Relaxed structures: CdZn3Se2STe

In CdZn3Se2STe, every Cd atom was replaced by Be, Mg, Sn or Pb. Each began in the structure of CdZn3Se2STe, and the atoms and the lattice relaxed within its symmetry.

CdZn3Se2STe (Cm), relaxed in HSE06 (our DFT code):
{"group": "Cm", "cell": {"a": 8.275, "b": 8.28, "c": 5.859, "beta": 90.4}, "sites": [["Cd", "2a", 0.0155, 0, 0.004], ["S", "2a", 0.2598, 0, 0.7375], ["Se", "4b", 0.4986, 0.2388, 0.2603], ["Te", "2a", 0.24, 0.5, 0.7405], ["Zn", "2a", 0.4854, 0, 0.0011], ["Zn", "4b", 0.251, 0.2347, 0.4982]]}

CdZn3Se2STe (Cm), relaxed in LDA (CP2K):
{"group": "Cm", "cell": {"a": 8.116, "b": 8.12, "c": 5.748, "beta": 90.46}, "sites": [["Cd", "2a", 0.0161, 0, 0.0059], ["S", "2a", 0.2608, 0, 0.7358], ["Se", "4b", 0.4985, 0.2374, 0.2611], ["Te", "2a", 0.2397, 0.5, 0.7399], ["Zn", "2a", 0.4847, 0, 0.9999], ["Zn", "4b", 0.2509, 0.2342, 0.4982]]}

BeZn3Se2STe (Cm), relaxed in PBEsol (our DFT code):
{"group": "Cm", "cell": {"a": 7.851, "b": 7.845, "c": 5.557, "beta": 90.48}, "sites": [["Be", "2a", 0.0185, 0, 0.9985], ["S", "2a", 0.2372, 0, 0.2352], ["Se", "4b", 0.0009, 0.2362, 0.7634], ["Te", "2a", 0.2634, 0.5, 0.2369], ["Zn", "2a", 0.4833, 0, 0.998], ["Zn", "4b", 0.2479, 0.2351, 0.5023]]}

BeZn3Se2STe (Cm), relaxed in r2SCAN (our DFT code):
{"group": "Cm", "cell": {"a": 7.902, "b": 7.898, "c": 5.595, "beta": 90.46}, "sites": [["Be", "2a", 0.0181, 0, 0.9986], ["S", "2a", 0.2372, 0, 0.235], ["Se", "4b", 0.0012, 0.2365, 0.763], ["Te", "2a", 0.2626, 0.5, 0.2378], ["Zn", "2a", 0.4836, 0, 0.9977], ["Zn", "4b", 0.2481, 0.2353, 0.5025]]}

SnZn3Se2STe (Cm), relaxed in PBEsol (our DFT code):
{"group": "Cm", "cell": {"a": 7.972, "b": 8.389, "c": 5.949, "beta": 97.8}, "sites": [["S", "2a", 0.2577, 0, 0.6895], ["Se", "4b", 0.4662, 0.2224, 0.2531], ["Sn", "2a", 0.0834, 0, 0.0671], ["Te", "2a", 0.2611, 0.5, 0.7624], ["Zn", "2a", 0.4889, 0, 0.9798], ["Zn", "4b", 0.2384, 0.2441, 0.4975]]}

SnZn3Se2STe (Cm), relaxed in r2SCAN (our DFT code):
{"group": "Cm", "cell": {"a": 8.079, "b": 8.415, "c": 6.04, "beta": 97.81}, "sites": [["S", "2a", 0.2623, 0, 0.69], ["Se", "4b", 0.4698, 0.2242, 0.2571], ["Sn", "2a", 0.0734, 0, 0.057], ["Te", "2a", 0.2561, 0.5, 0.7604], ["Zn", "2a", 0.4857, 0, 0.9852], ["Zn", "4b", 0.2415, 0.242, 0.4966]]}

PbZn3Se2STe (Cm), relaxed in PBEsol (our DFT code):
{"group": "Cm", "cell": {"a": 8.02, "b": 8.465, "c": 5.96, "beta": 97.69}, "sites": [["Pb", "2a", 0.0857, 0, 0.0685], ["S", "2a", 0.2603, 0, 0.6855], ["Se", "4b", 0.4656, 0.2183, 0.2555], ["Te", "2a", 0.2584, 0.5, 0.7601], ["Zn", "2a", 0.4898, 0, 0.9777], ["Zn", "4b", 0.2373, 0.2458, 0.4986]]}

PbZn3Se2STe (Cm), relaxed in LDA (CP2K):
{"group": "Cm", "cell": {"a": 7.966, "b": 8.346, "c": 5.934, "beta": 97.63}, "sites": [["Pb", "2a", 0.0791, 0, 0.0624], ["S", "2a", 0.2621, 0, 0.6873], ["Se", "4b", 0.4676, 0.2198, 0.2572], ["Te", "2a", 0.2569, 0.5, 0.7596], ["Zn", "2a", 0.4884, 0, 0.9804], ["Zn", "4b", 0.2391, 0.2444, 0.4979]]}

PbZn3Se2STe (Cm), held on the lattice of CdZn3Se2STe, relaxed in HSE06 (our DFT code):
{"group": "Cm", "cell": {"a": 8.276, "b": 8.28, "c": 5.859, "beta": 90.41}, "sites": [["Pb", "2a", 0.0675, 0, 0.0528], ["S", "2a", 0.273, 0, 0.6868], ["Se", "4b", 0.4768, 0.2131, 0.2681], ["Te", "2a", 0.2613, 0.5, 0.7635], ["Zn", "2a", 0.4819, 0, 0.9704], ["Zn", "4b", 0.2314, 0.2479, 0.4951]]}

PbZn3Se2STe (Cm), held on the lattice of CdZn3Se2STe, relaxed in PBEsol (our DFT code) (doubtful: this method may have relaxed the cell to another structure than the given one):
{"group": "Cm", "cell": {"a": 8.177, "b": 8.181, "c": 5.79, "beta": 90.46}, "sites": [["Pb", "2a", 0.1078, 0, 0.0972], ["S", "2a", 0.257, 0, 0.679], ["Se", "4b", 0.4669, 0.2122, 0.2561], ["Te", "2a", 0.2727, 0.5, 0.7744], ["Zn", "2a", 0.4827, 0, 0.9459], ["Zn", "4b", 0.2229, 0.2583, 0.4956]]}

PbZn3Se2STe (Cm), held on the lattice of CdZn3Se2STe, relaxed in r2SCAN (our DFT code):
{"group": "Cm", "cell": {"a": 8.235, "b": 8.238, "c": 5.834, "beta": 90.49}, "sites": [["Pb", "2a", 0.0822, 0, 0.0684], ["S", "2a", 0.268, 0, 0.6821], ["Se", "4b", 0.4725, 0.212, 0.2645], ["Te", "2a", 0.2662, 0.5, 0.7679], ["Zn", "2a", 0.4824, 0, 0.9623], ["Zn", "4b", 0.2281, 0.2515, 0.4952]]}
